Relaxed structures: SrCuGa6

One point defect at a time was put into SrCuGa6: Sr vacancy; Ga interstitial; O interstitial. The perfect cell has 32 atoms. Its lattice was held, and the atoms relaxed.

A neutral Sr vacancy in SrCuGa6 (P4/mmm), 32-atom cell, relaxed in r2SCAN:
{"group": "I4/mmm", "cell": {"a": 8.786, "c": 15.664}, "sites": [["Cu", "4d", 0, 0.5, 0.25], ["Cu", "4e", 0, 0, 0.2546], ["Ga", "16m", 0.2456, 0.2456, 0.0786], ["Ga", "16n", 0, 0.2444, 0.1677], ["Ga", "16n", 0, 0.2513, 0.334], ["Sr", "2b", 0, 0, 0.5], ["Sr", "4c", 0, 0.5, 0]]}

A neutral Sr vacancy in SrCuGa6 (P4/mmm), 32-atom cell, relaxed in PBEsol:
{"group": "I4/mmm", "cell": {"a": 8.724, "c": 15.631}, "sites": [["Cu", "4d", 0, 0.5, 0.25], ["Cu", "4e", 0, 0, 0.2548], ["Ga", "16m", 0.2455, 0.2455, 0.0782], ["Ga", "16n", 0, 0.245, 0.168], ["Ga", "16n", 0, 0.2515, 0.3346], ["Sr", "2b", 0, 0, 0.5], ["Sr", "4c", 0, 0.5, 0]]}

A neutral Ga interstitial in SrCuGa6 (P4/mmm), 32-atom cell, relaxed in r2SCAN:
{"group": "I4/mmm", "cell": {"a": 8.786, "c": 15.664}, "sites": [["Cu", "8h", 0.249, 0.249, 0], ["Ga", "2b", 0, 0, 0.5], ["Ga", "4e", 0, 0, 0.1693], ["Ga", "4e", 0, 0, 0.3279], ["Ga", "8g", 0, 0.5, 0.1729], ["Ga", "16n", 0, 0.2504, 0.0831], ["Ga", "16n", 0, 0.2617, 0.4142], ["Sr", "8f", 0.25, 0.25, 0.25]]}

A neutral Ga interstitial in SrCuGa6 (P4/mmm), 32-atom cell, relaxed in PBEsol:
{"group": "I4/mmm", "cell": {"a": 8.724, "c": 15.631}, "sites": [["Cu", "8h", 0.2494, 0.2494, 0], ["Ga", "2b", 0, 0, 0.5], ["Ga", "4e", 0, 0, 0.1702], ["Ga", "4e", 0, 0, 0.3276], ["Ga", "8g", 0, 0.5, 0.1735], ["Ga", "16n", 0, 0.2502, 0.0833], ["Ga", "16n", 0, 0.2624, 0.4139], ["Sr", "8f", 0.25, 0.25, 0.25]]}

A neutral O interstitial in SrCuGa6 (P4/mmm), 32-atom cell, relaxed in r2SCAN:
33
Lattice="0 8.7856 0 -8.7856 0 0 4.3928 4.3928 7.832" pbc="T T T"
Sr -0.091 0.035 0.034
Sr -4.425 4.487 0.034
Sr -0.084 4.48 0.02
Ga -2.245 2.301 1.241
Ga -6.87 2.48 1.222
Ga -6.691 6.641 1.241
Ga -2.317 6.713 1.297
O -5.604 1.214 1.861
Ga -0.123 2.117 2.634
Ga -6.507 4.519 2.634
Ga -2.129 4.472 2.641
Ga -0.076 6.525 2.641
Ga -4.474 6.565 2.673
Ga -2.169 8.87 2.673
Ga -4.168 2.105 2.817
Ga -6.494 8.564 2.817
Cu -4.345 4.299 3.919
Cu 0.06 4.335 3.946
Cu 0.097 8.74 3.919
Cu -4.235 8.631 4.18
Ga -2.168 4.488 5.234
Ga 2.237 4.461 5.219
Ga -0.093 6.564 5.234
Ga -0.065 10.944 5.219
Ga -4.484 6.41 5.262
Ga -2.014 8.88 5.262
Ga 2.261 8.902 5.318
Ga -4.506 10.921 5.318
Ga -2.33 6.726 6.572
Ga 2.077 6.691 6.599
Ga -2.295 11.104 6.599
Ga 2.065 11.116 6.643
Sr -0.083 4.479 7.808

A neutral O interstitial in SrCuGa6 (P4/mmm), 32-atom cell, relaxed in PBEsol:
33
Lattice="0 8.7243 0 -8.7243 0 0 4.3622 4.3622 7.8154" pbc="T T T"
Sr -0.086 0.032 0.032
Sr -0.082 4.447 0.018
Sr -4.391 4.452 0.032
Ga -2.217 2.267 1.228
Ga -6.817 2.458 1.202
Ga -6.627 6.582 1.228
Ga -2.288 6.653 1.287
O -5.547 1.188 1.832
Ga -0.113 2.119 2.634
Ga -2.13 4.431 2.626
Ga -6.478 4.478 2.634
Ga -0.066 6.495 2.626
Ga -4.431 6.532 2.667
Ga -2.167 8.797 2.667
Ga -4.136 2.107 2.811
Ga -6.466 8.501 2.811
Cu -4.33 4.285 3.915
Cu 0.044 4.321 3.936
Cu 0.08 8.695 3.915
Cu -4.227 8.593 4.168
Ga -2.165 4.447 5.222
Ga 2.205 4.421 5.217
Ga -0.082 6.531 5.222
Ga -0.055 10.885 5.217
Ga -4.449 6.39 5.259
Ga -2.025 8.815 5.259
Ga 2.228 8.831 5.315
Ga -4.466 10.862 5.315
Ga 2.072 6.629 6.597
Ga -2.298 6.664 6.566
Ga -2.264 11.017 6.597
Ga 2.065 11.024 6.645
Sr -0.073 4.439 7.777
